Monoclinic Fe6Ni2AsP3 from first principles

Fe6Ni2AsP3 was built from Fe3NiP2 (Pmn21; itself made from MnCoP by substitution) by replacing 25% of the P by As in an ordered pattern.

Structure relaxed by PBEsol in the program VASP. Relaxed separately: the machine-learned potential MACE-MPA-0.

Computing times, on virtual CPUs of a shared Intel Xeon server
Method | k-points | One run
PBEsol (VASP) | 9×6×5 | 3.3 min on 8 CPUs
MACE-MPA-0 | n/a | under 1 s on 1 CPU
One run is the wall time to compute the 12-atom cell from scratch, at fixed geometry with those k-points, plus any analysis of its bands, orbitals and charges, which differs between methods.

The formation energy's elemental references include orthorhombic P. The density of states is a broadened average over interpolated bands, and can be 20% or more from the value at the Fermi level itself. The spins were started parallel, and another order may lie lower.

Monoclinic, Pm (No. 6), with a = 5.616 Å, b = 3.533 Å, c = 6.602 Å, β = 90.2°
As 1b (0.993, 1/2, 0.622)
P 1a (0.496, 0, 0.378), 1b (0.508, 1/2, 0.879), 1a (0.006, 0, 0.117)
Fe 1a (0.697, 0, 0.672), 1b (0.762, 1/2, 0.326), 1a (0.234, 0, 0.838), 1b (0.294, 1/2, 0.164), 1a (0.114, 0, 0.424), 1b (0.891, 1/2, 0.948)
Ni 1b (0.396, 1/2, 0.564), 1a (0.610, 0, 0.067)

At 0 K, MACE-MPA-0 finds no imaginary vibration in a supercell of 24 atoms. Its PBEsol energy of mixing from Fe3NiP2 and Fe3NiAs2 in the Pmn21 structure is +4 meV/atom.

Property | PBEsol | MACE-MPA-0
Formation energy (eV/atom) | −0.486 | −0.371
Spin moment per atom (μB) | 0.63 | n/a
Volume per atom (Å³) | 10.91 | 11.26
Bulk modulus (GPa) | n/a | 140
Density of states within 0.4 eV of E_F (states/eV per atom) | 0.72 | n/a

It has no band gap in PBEsol, and the states at the Fermi level are mainly Fe d.